Relaxed structures: SiGe

Films of SiGe with (10-10) faces were cut to different thicknesses. Hydrogen caps every broken bond. The in-plane lattice was held at the bulk's, and all atoms relaxed.

The (10-10) surface of SiGe (P63mc), 3.4 Å film, hydrogen-capped, relaxed in PBE (VASP):
8
Lattice="3.9414 0 0 0 6.5084 0 0 0 17.0768" pbc="T T F"
H 1.971 0.488 6.546
H 1.971 3.606 6.583
Si 1.971 4.088 8.003
Ge 1.971 6.493 8.01
Si 0 0.834 9.073
Ge 0 3.239 9.067
H 0 0.351 10.494
H 0 3.742 10.531

The (10-10) surface of SiGe (P63mc), 6.8 Å film, hydrogen-capped, relaxed in PBE (VASP):
12
Lattice="3.9414 0 0 0 6.5084 0 0 0 20.4998" pbc="T T F"
H 1.971 0.49 6.548
H 1.971 3.602 6.59
Si 1.971 4.082 8.013
Ge 1.971 6.498 8.016
Si 0 0.821 9.119
Ge 0 3.249 9.116
Si 0 4.076 11.38
Ge 0 6.503 11.384
Si 1.971 0.828 12.487
Ge 1.971 3.244 12.484
H 1.971 0.348 13.91
H 1.971 3.744 13.952

The (10-10) surface of SiGe (P63mc), 10.3 Å film, hydrogen-capped, relaxed in PBE (VASP):
16
Lattice="3.9414 0 0 0 6.5084 0 0 0 23.9229" pbc="T T F"
H 1.971 0.489 6.553
H 1.971 3.604 6.594
Si 1.971 4.082 8.018
Ge 1.971 6.498 8.022
Si 0 0.822 9.125
Ge 0 3.248 9.121
Si 0 4.069 11.39
Ge 0 6.506 11.395
Si 1.971 0.815 12.532
Ge 1.971 3.252 12.528
Si 1.971 4.076 14.798
Ge 1.971 6.502 14.802
Si 0 0.828 15.904
Ge 0 3.243 15.901
H 0 0.349 17.329
H 0 3.743 17.37
